Computed properties of Li4OCl2 (I4/mmm)

Li4OCl2 was modelled from Ag4OI2 (I4/mmm; itself made from Na4OBr2 by substitution) by replacing I by Cl, then replacing Ag by Li.

The geometry is from PBEsol (VASP, 520 eV cutoff) under symmetry constraints. Values from the machine-learned potential SevenNet-l3i5 follow a separate relaxation.

Computing times, on virtual CPUs of a shared server
Method | k-points | One run
PBEsol (VASP) | 7×7×7 | 56 s on 1 CPU
SevenNet-l3i5 | n/a | 1.1 s on 1 CPU
One run is the wall time to compute the 7-atom cell from scratch, at fixed geometry with those k-points, plus any analysis of its bands, orbitals and charges, which differs between methods.

Tetragonal, I4/mmm (No. 139), with a = 3.793 Å, c = 12.659 Å
O 2a (0, 0, 0)
Li 4e (0, 0, 0.1500), 4c (0, 1/2, 0)
Cl 4e (0, 0, 0.3465)

At 0 K, PBEsol finds no imaginary vibration at the zone centre, though SevenNet-l3i5 finds it unstable, with imaginary vibration in a supercell of 56 atoms (down to 107i cm⁻¹).

Property | PBEsol | SevenNet-l3i5
Band gap (eV) | 5.05 | n/a
Formation energy (eV/atom) | −1.876 | −1.819
Volume per atom (Å³) | 13.01 | 13.75
Bulk modulus (GPa) | 45 | 43
Harmonic-mean electron mass (m_e) | 0.525 | n/a
Shear modulus (GPa) | 29 | 24
Debye temperature from elasticity (K) | 519 | 479
Highest TO phonon at Γ (cm⁻¹) | 618 | 597

In PBEsol the gap is indirect; the valence edge is mainly O p; the conduction edge is mainly Cl s and Li s.